Relaxed structures: DyPtSb

A uniaxial stress strained DyPtSb along [001]. Positive strain is tensile. The atoms and the rest of the lattice relaxed, so that the only stress is the imposed one.

DyPtSb (I-4m2), -1% uniaxial strain along [001], spin-polarized, relaxed in PBEsol (VASP):
{"group": "I-4m2", "cell": {"a": 4.634, "c": 6.492}, "sites": [["Dy", "2a", 0, 0, 0], ["Pt", "2c", 0, 0.5, 0.25], ["Sb", "2b", 0, 0, 0.5]]}

DyPtSb (I-4m2), +1% uniaxial strain along [001], spin-polarized, relaxed in PBEsol (VASP):
{"group": "I-4m2", "cell": {"a": 4.606, "c": 6.623}, "sites": [["Dy", "2a", 0, 0, 0], ["Pt", "2c", 0, 0.5, 0.25], ["Sb", "2b", 0, 0, 0.5]]}

DyPtSb (I-4m2), +2% uniaxial strain along [001], spin-polarized, relaxed in PBEsol (VASP):
{"group": "I-4m2", "cell": {"a": 4.592, "c": 6.689}, "sites": [["Dy", "2a", 0, 0, 0], ["Pt", "2c", 0, 0.5, 0.25], ["Sb", "2b", 0, 0, 0.5]]}
